Relaxed structures: YNb2B6

Films of YNb2B6 with (10-10) faces were cut to different thicknesses. Each has the bulk's composition, and bare surfaces. Indices refer to the conventional cell of the ordered crystal (P6/mmm). On the hexagonal axes of the simpler crystal in which Y and Nb aren't told apart, (10-10) is of the type {11-20}. The in-plane lattice was held at the bulk's, and all atoms relaxed.

YNb2B6 (P6/mmm), relaxed in r2SCAN:
{"group": "P6/mmm", "cell": {"a": 5.458, "c": 3.49}, "sites": [["B", "6k", 0, 0.3394, 0.5], ["Nb", "2c", "1/3", "2/3", 0], ["Y", "1a", 0, 0, 0]]}

YNb2B6 (P6/mmm), relaxed in PBEsol:
{"group": "P6/mmm", "cell": {"a": 5.441, "c": 3.442}, "sites": [["B", "6k", 0, 0.3391, 0.5], ["Nb", "2c", "1/3", "2/3", 0], ["Y", "1a", 0, 0, 0]]}

The (10-10) surface of YNb2B6 (P6/mmm), 4.7 Å film, relaxed in r2SCAN:
9
Lattice="5.4585 0 0 0 3.4896 0 0 0 16.196" pbc="T T F"
Nb 0 0 6.579
B 1.804 1.745 6.556
B 3.654 1.745 6.556
Y 2.729 0 8.098
B 0.864 1.745 8.098
B 4.595 1.745 8.098
Nb 0 0 9.617
B 1.804 1.745 9.639
B 3.654 1.745 9.639

The (10-10) surface of YNb2B6 (P6/mmm), 4.7 Å film, relaxed in PBEsol:
9
Lattice="5.4414 0 0 0 3.442 0 0 0 16.196" pbc="T T F"
Nb 0 0 6.592
B 1.798 1.721 6.562
B 3.643 1.721 6.562
Y 2.721 0 8.098
B 0.861 1.721 8.098
B 4.58 1.721 8.098
Nb 0 0 9.604
B 1.798 1.721 9.634
B 3.643 1.721 9.634

The (10-10) surface of YNb2B6 (P6/mmm), 9.4 Å film, relaxed in r2SCAN:
18
Lattice="5.4585 0 0 0 3.4896 0 0 0 20.9084" pbc="T T F"
B 1.777 1.745 6.51
B 3.681 1.745 6.51
Nb 0 0 6.573
Y 2.729 0 8.019
B 0.874 1.745 8.078
B 4.585 1.745 8.078
Nb 0 0 9.681
B 1.801 1.745 9.685
B 3.658 1.745 9.685
Nb 2.729 0 11.228
B 0.928 1.745 11.223
B 4.53 1.745 11.223
B 1.855 1.745 12.83
B 3.603 1.745 12.83
Y 0 0 12.89
Nb 2.729 0 14.336
B 0.952 1.745 14.398
B 4.507 1.745 14.398

The (10-10) surface of YNb2B6 (P6/mmm), 9.4 Å film, relaxed in PBEsol:
18
Lattice="5.4414 0 0 0 3.442 0 0 0 20.9084" pbc="T T F"
B 1.777 1.721 6.527
B 3.664 1.721 6.527
Nb 0 0 6.594
Y 2.721 0 8.037
B 0.872 1.721 8.086
B 4.569 1.721 8.086
Nb 0 0 9.683
B 1.795 1.721 9.687
B 3.646 1.721 9.687
Nb 2.721 0 11.225
B 0.925 1.721 11.221
B 4.516 1.721 11.221
B 1.848 1.721 12.823
B 3.593 1.721 12.823
Y 0 0 12.871
Nb 2.721 0 14.314
B 0.943 1.721 14.382
B 4.498 1.721 14.382

The (10-10) surface of YNb2B6 (P6/mmm), 14.1 Å film, relaxed in r2SCAN:
27
Lattice="5.4585 0 0 0 3.4896 0 0 0 25.6207" pbc="T T F"
B 1.773 1.745 6.498
B 3.686 1.745 6.498
Nb 0 0 6.561
Y 2.729 0 8.013
B 0.875 1.745 8.068
B 4.584 1.745 8.068
Nb 0 0 9.672
B 1.806 1.745 9.676
B 3.653 1.745 9.676
Nb 2.729 0 11.238
B 0.929 1.745 11.204
B 4.53 1.745 11.204
Y 0 0 12.81
B 1.851 1.745 12.81
B 3.607 1.745 12.81
Nb 2.729 0 14.383
B 0.929 1.745 14.417
B 4.53 1.745 14.417
Nb 0 0 15.948
B 1.806 1.745 15.944
B 3.653 1.745 15.944
Y 2.729 0 17.608
B 0.875 1.745 17.553
B 4.584 1.745 17.553
Nb 0 0 19.06
B 1.773 1.745 19.123
B 3.686 1.745 19.123

The (10-10) surface of YNb2B6 (P6/mmm), 14.1 Å film, relaxed in PBEsol:
27
Lattice="5.4414 0 0 0 3.442 0 0 0 25.6207" pbc="T T F"
B 1.775 1.721 6.522
B 3.666 1.721 6.522
Nb 0 0 6.59
Y 2.721 0 8.04
B 0.873 1.721 8.083
B 4.568 1.721 8.083
Nb 0 0 9.682
B 1.799 1.721 9.686
B 3.642 1.721 9.686
Nb 2.721 0 11.243
B 0.925 1.721 11.21
B 4.516 1.721 11.21
Y 0 0 12.81
B 1.844 1.721 12.81
B 3.597 1.721 12.81
Nb 2.721 0 14.377
B 0.925 1.721 14.41
B 4.516 1.721 14.41
Nb 0 0 15.938
B 1.799 1.721 15.935
B 3.642 1.721 15.935
B 0.873 1.721 17.538
B 4.568 1.721 17.538
Y 2.721 0 17.581
Nb 0 0 19.031
B 1.775 1.721 19.099
B 3.666 1.721 19.099

The (10-10) surface of YNb2B6 (P6/mmm), 18.8 Å film, relaxed in r2SCAN:
36
Lattice="5.4585 0 0 0 3.4896 0 0 0 30.3331" pbc="T T F"
B 1.777 1.745 6.485
B 3.682 1.745 6.485
Nb 0 0 6.552
Y 2.729 0 8.003
B 0.875 1.745 8.056
B 4.583 1.745 8.056
Nb 0 0 9.663
B 1.806 1.745 9.664
B 3.652 1.745 9.664
Nb 2.729 0 11.221
B 0.93 1.745 11.194
B 4.528 1.745 11.194
Y 0 0 12.804
B 1.853 1.745 12.798
B 3.606 1.745 12.798
Nb 2.729 0 14.374
B 0.926 1.745 14.406
B 4.532 1.745 14.406
B 1.803 1.745 15.927
B 3.655 1.745 15.927
Nb 0 0 15.959
Y 2.729 0 17.529
B 0.876 1.745 17.535
B 4.582 1.745 17.535
Nb 0 0 19.112
B 1.799 1.745 19.139
B 3.66 1.745 19.139
Nb 2.729 0 20.67
B 0.923 1.745 20.669
B 4.535 1.745 20.669
Y 0 0 22.33
B 1.854 1.745 22.278
B 3.604 1.745 22.278
Nb 2.729 0 23.781
B 0.953 1.745 23.848
B 4.506 1.745 23.848

The (10-10) surface of YNb2B6 (P6/mmm), 18.8 Å film, relaxed in PBEsol:
36
Lattice="5.4414 0 0 0 3.442 0 0 0 30.3331" pbc="T T F"
B 1.778 1.721 6.518
B 3.663 1.721 6.518
Nb 0 0 6.589
Y 2.721 0 8.038
B 0.873 1.721 8.078
B 4.568 1.721 8.078
Nb 0 0 9.68
B 1.8 1.721 9.681
B 3.641 1.721 9.681
Nb 2.721 0 11.236
B 0.926 1.721 11.208
B 4.516 1.721 11.208
Y 0 0 12.812
B 1.846 1.721 12.806
B 3.596 1.721 12.806
Nb 2.721 0 14.376
B 0.922 1.721 14.408
B 4.519 1.721 14.408
B 1.799 1.721 15.926
B 3.643 1.721 15.926
Nb 0 0 15.957
Y 2.721 0 17.521
B 0.875 1.721 17.527
B 4.566 1.721 17.527
Nb 0 0 19.097
B 1.795 1.721 19.126
B 3.647 1.721 19.126
Nb 2.721 0 20.653
B 0.921 1.721 20.652
B 4.521 1.721 20.652
Y 0 0 22.295
B 1.847 1.721 22.255
B 3.594 1.721 22.255
Nb 2.721 0 23.744
B 0.942 1.721 23.815
B 4.499 1.721 23.815
